Crystal record: Ta8Nb2C5 (C2/m)

The starting structure is that of Ta2C (P-3m1), with 1/5 of the Ta replaced by Nb in one ordered arrangement.

Method
Structure relaxed by PBEsol in a DFT program. Also run on that structure: r2SCAN. Relaxed separately: the machine-learned potential PET-OMat-S.

Computing times, on virtual CPUs of a shared Intel Xeon (Granite Rapids) server
Method | k-points | One run
PBEsol | 10×5×10 | 4.1 min on 2 CPUs
r2SCAN | 10×5×10 | 3.7 min on 2 CPUs
PET-OMat-S | n/a | under 1 s on 1 CPU
One run is the wall time to compute the 15-atom cell from scratch, at fixed geometry with those k-points, plus any analysis of its bands, orbitals and charges, which differs between methods.

The density of states is a broadened average over interpolated bands, and can be 20% or more from the value at the Fermi level itself. The formation energy's elemental references include diamond-cubic C.

Properties
Formation energy (eV/atom): PBEsol gives −0.643, PET-OMat-S gives −0.611
Volume per atom (Å³): PBEsol gives 13.65, PET-OMat-S gives 14.01
Bulk modulus (GPa): PBEsol gives 265, PET-OMat-S gives 228
Density of states within 0.4 eV of E_F (states/eV per atom): PBEsol gives 0.32, r2SCAN gives 0.26
Shear modulus (GPa): PBEsol gives 142, PET-OMat-S gives 109
Highest phonon at Γ (cm⁻¹): PBEsol gives 682, PET-OMat-S gives 663

It has no band gap in PBEsol, and the states at the Fermi level are mainly Ta d and Nb d.

Stability
At 0 K, PBEsol finds no imaginary vibration at the zone centre.

Structure
{"space_group": "C2/m (No. 12)", "abc_angstrom": [18.875, 3.098, 7.287], "angles": [90, 106, 90], "sites": [["C", "4i", 0.4001, 0, 0.2], ["C", "2a", 0, 0, 0], ["C", "4i", 0.1997, 0, 0.6017], ["Nb", "4i", 0.3168, 0, 0.6166], ["Ta", "4i", 0.5173, 0, 0.2181], ["Ta", "4i", 0.0825, 0, 0.5818], ["Ta", "4i", 0.1171, 0, 0.018], ["Ta", "4i", 0.2829, 0, 0.1813]]}